Trigonal LiCuVF6 from first principles

The starting structure is that of LiMnTiF6 (P321), with Ti replaced by V, and Mn replaced by Cu.

Method
VASP relaxed the atoms and the lattice in PBE+U, with PBE PAW potentials (Li_sv, F, V_pv, Cu), a 520 eV cutoff, Gaussian smearing of 0.05 eV, U = 3.25 eV on V d and 3×3×5 k-points along the computed cell's own vectors. r2SCAN was run once at that geometry, with no U, from the same starting spins. The spins are collinear and spin–orbit coupling is left out, so no moment has an orbital part. An atom's moment is the part within a sphere round it, so the atoms' moments needn't add up to the cell's. In a test, such moments on V to Ni lay typically 0.2 to 0.4 μB from measured ordered moments. In a test, a search of spin orders like the one below ended with antiparallel spins for three in four known antiferromagnets, and with parallel ones for seven in eight ferromagnets.

Computing times, on virtual CPUs of a shared Intel Xeon server
Method | k-points | Work | Runs | Total CPU time
PBE+U (VASP) | 3×3×5 | 1 cell of 27 atoms, relaxed | 12 | 43 h
r2SCAN (VASP) | 3×3×5 | 1 cell of 27 atoms, fixed geometry | 1 | 3.6 h
A total includes any relaxation, mostly from another method's geometry, and further runs for band edges, spin states, other properties or references, whose cells and meshes can differ.

In a metal, r2SCAN tends to overstate moments. The PBE+U formation energy is against the pure elements, each relaxed by the same method but with no U on V. It includes the fitted corrections of Wang et al. (2021) that the Materials Project uses: −0.462 eV for each F and −1.700 eV for each V. In a test on known compounds, such values lay typically 0.05 eV per atom from measured enthalpies, and over 0.18 in one case of ten. It doesn't show whether the crystal is stable against other compounds.

Results
Net spin moment of the 27-atom cell: PBE+U gives 3.00 μB, r2SCAN gives 3.00 μB
Formation energy: PBE+U gives −2.745 eV/atom
Volume: PBE+U gives 11.20 Å³ per atom

In PBE+U the state given has antiparallel spins that don't cancel, and no gap or one of under 0.1 eV. Its spins started with sizes of 3 μB on V and 1 μB on Cu. The crystal was first relaxed from a start with parallel spins, and two other patterns of signs were then tried at that geometry. The lower lay 47 meV per atom of Cu or V below the first state, so it was relaxed in its turn and is the one given. The first had parallel spins, with a net moment of 8.90 μB for this cell. An order that wasn't tried may lie lower. The relaxation kept the symmetry of the atoms and their starting spins. Any distortions of under 0.02 Å were then averaged out.

Structure
The crystal is trigonal, P321 (No. 150), with a = 8.731 Å, c = 4.580 Å. These and the sites are of the conventional cell, and the computed one has 27 atoms.

Element | Site | Position | Spin moment in PBE+U (μB) | Spin moment in r2SCAN (μB)
Li | 1a | 0, 0, 0 | 0.00 | 0.00
Li | 2d | 1/3, 2/3, 0.4990 | 0.00 | 0.00
F | 6g | 0.2210, 0.1068, 0.2408 | −0.03 | −0.02
F | 6g | 0.2208, 0.4383, 0.2668 | −0.03 | −0.03
F | 6g | 0.5352, 0.1090, 0.2666 | −0.03 | −0.02
V | 3f | 0, 0.3176, 1/2 | 1.75 | 1.64
Cu | 3e | 0, 0.6518, 0 | −0.64 | −0.60